Relaxed structures: Ge2SiC

Films of Ge2SiC with (11-20) faces were cut to different thicknesses. Each has the bulk's composition, and bare surfaces. Indices refer to the conventional cell of the ordered crystal (R3m). On the cubic axes of the simpler crystal in which C and Si aren't told apart, (11-20) is of the type {110}. The in-plane lattice was held at the bulk's, and all atoms relaxed.

Ge2SiC (R3m), relaxed in LDA (GPAW):
{"group": "R3m", "cell": {"a": 3.527, "c": 17.93}, "sites": [["C", "3a", 0, 0, 0.9989], ["Ge", "3a", 0, 0, 0.3651], ["Ge", "3a", 0, 0, 0.8881], ["Si", "3a", 0, 0, 0.4979]]}

The (11-20) surface of Ge2SiC (R3m), 3.5 Å film, relaxed in LDA (GPAW):
8
Lattice="6.3138 0.0007 0 -1.9709 5.7822 0 0 0 14.7639" pbc="T T F"
Si 2.989 0.123 5.976
C 5.125 3.004 6.954
Ge 3.442 2.147 7.183
Ge -0.798 4.846 7.174
Ge 0.187 1.955 7.589
Ge 2.457 5.038 7.58
C 6.11 0.113 7.81
Si 2.003 3.014 8.788

The (11-20) surface of Ge2SiC (R3m), 5.3 Å film, relaxed in LDA (GPAW):
12
Lattice="6.3138 0.0007 0 -1.9709 5.7822 0 0 0 16.5278" pbc="T T F"
Si 1.303 5.5 5.997
Ge 3.445 2.04 6.745
Ge -0.959 4.939 6.87
C 4.983 3.067 7.504
C 6.266 0.112 8.264
Ge 0.14 2.016 8.264
Si 2.064 3.165 8.264
Ge 2.316 5.543 8.264
C 4.983 3.067 9.023
Ge -0.959 4.939 9.658
Ge 3.445 2.04 9.783
Si 1.303 5.5 10.53

The (11-20) surface of Ge2SiC (R3m), 7.1 Å film, relaxed in LDA (GPAW):
16
Lattice="6.3138 0.0007 0 -1.9709 5.7822 0 0 0 18.2917" pbc="T T F"
Si 1.269 5.567 5.846
Ge 3.488 2.033 6.681
C 5.126 2.992 6.921
Ge -0.868 4.891 6.97
Ge 2.345 5.326 8.055
C 6.234 0.082 8.236
Ge -0.136 2.137 8.31
Si 2.085 2.996 8.284
Si 3.07 0.105 10.008
Ge -1.121 5.028 9.982
C 5.248 2.973 10.056
Ge 3.33 2.435 10.236
Ge 0.117 2 11.321
C 6.111 0.1 11.371
Ge 2.503 4.924 11.611
Si 2.254 2.675 12.446
